Relaxed structures: NiAs2O6

In NiAs2O6, every Ni atom was replaced by Pd, Pt or Pb. Each began in the structure of NiAs2O6, and the atoms and the lattice relaxed within its symmetry.

NiAs2O6 (P-31m), spin-polarized, relaxed in PBEsol (VASP):
{"group": "P-31m", "cell": {"a": 4.801, "c": 4.387}, "sites": [["As", "2d", "1/3", "2/3", 0.5], ["Ni", "1a", 0, 0, 0], ["O", "6k", 0, 0.3591, 0.2677]]}

NiAs2O6 (P-31m), spin-polarized, relaxed in r2SCAN+rVV10 (VASP):
{"group": "P-31m", "cell": {"a": 4.769, "c": 4.391}, "sites": [["As", "2d", "1/3", "2/3", 0.5], ["Ni", "1a", 0, 0, 0], ["O", "6k", 0, 0.3606, 0.2708]]}

NiAs2O6 (P-31m), spin-polarized, relaxed in WC (SIESTA):
{"group": "P-31m", "cell": {"a": 4.842, "c": 4.365}, "sites": [["As", "2d", "1/3", "2/3", 0.5], ["Ni", "1a", 0, 0, 0], ["O", "6k", 0, 0.3585, 0.2618]]}

PdAs2O6 (P-31m), relaxed in PBEsol (VASP):
{"group": "P-31m", "cell": {"a": 4.881, "c": 4.591}, "sites": [["As", "2d", "1/3", "2/3", 0.5], ["O", "6k", 0, 0.3658, 0.2778], ["Pd", "1a", 0, 0, 0]]}

PtAs2O6 (P-31m), unstable to distortion according to a learned potential, relaxed in WC (SIESTA):
{"group": "P-31m", "cell": {"a": 5.023, "c": 4.44}, "sites": [["As", "2d", "1/3", "2/3", 0.5], ["O", "6k", 0, 0.3558, 0.265], ["Pt", "1a", 0, 0, 0]]}

PbAs2O6 (P-31m), relaxed in r2SCAN+rVV10 (VASP):
{"group": "P-31m", "cell": {"a": 4.886, "c": 5.484}, "sites": [["As", "2d", "1/3", "2/3", 0.5], ["O", "6k", 0, 0.3841, 0.3109], ["Pb", "1a", 0, 0, 0]]}

PdAs2O6 (P-31m), held on the lattice of NiAs2O6, relaxed in PBEsol (VASP):
{"group": "P-31m", "cell": {"a": 4.801, "c": 4.387}, "sites": [["As", "2d", "1/3", "2/3", 0.5], ["O", "6k", 0, 0.3654, 0.27], ["Pd", "1a", 0, 0, 0]]}
